Relaxed structures: LiBeP

In LiBeP, every Be atom was replaced by Mg or Cd. Each began in the structure of LiBeP, and the atoms and the lattice relaxed within its symmetry.

LiBeP (R-3m), relaxed in PBEsol (Quantum ESPRESSO):
{"group": "R-3m", "cell": {"a": 3.727, "c": 19.629}, "sites": [["Be", "6c", 0, 0, 0.3739], ["Li", "6c", 0, 0, 0.1268], ["P", "6c", 0, 0, 0.2604]]}

LiBeP (R-3m), relaxed in LDA (GPAW):
{"group": "R-3m", "cell": {"a": 3.702, "c": 19.466}, "sites": [["Be", "6c", 0, 0, 0.3742], ["Li", "6c", 0, 0, 0.127], ["P", "6c", 0, 0, 0.2603]]}

LiBeP (R-3m), relaxed in SCAN (GPAW):
{"group": "R-3m", "cell": {"a": 3.753, "c": 19.75}, "sites": [["Be", "6c", 0, 0, 0.3739], ["Li", "6c", 0, 0, 0.1267], ["P", "6c", 0, 0, 0.2605]]}

LiMgP (R-3m), relaxed in PBEsol (Quantum ESPRESSO):
{"group": "R-3m", "cell": {"a": 4.24, "c": 20.722}, "sites": [["Li", "6c", 0, 0, 0.129], ["Mg", "6c", 0, 0, 0.3786], ["P", "6c", 0, 0, 0.2513]]}

LiCdP (R-3m), relaxed in PBEsol (Quantum ESPRESSO):
{"group": "R-3m", "cell": {"a": 4.288, "c": 21.056}, "sites": [["Cd", "6c", 0, 0, 0.3797], ["Li", "6c", 0, 0, 0.1269], ["P", "6c", 0, 0, 0.2473]]}

LiCdP (R-3m), relaxed in LDA (GPAW):
{"group": "R-3m", "cell": {"a": 4.235, "c": 20.804}, "sites": [["Cd", "6c", 0, 0, 0.3795], ["Li", "6c", 0, 0, 0.1267], ["P", "6c", 0, 0, 0.2475]]}

LiCdP (R-3m), relaxed in SCAN (GPAW):
{"group": "R-3m", "cell": {"a": 4.307, "c": 21.234}, "sites": [["Cd", "6c", 0, 0, 0.3797], ["Li", "6c", 0, 0, 0.1275], ["P", "6c", 0, 0, 0.2479]]}
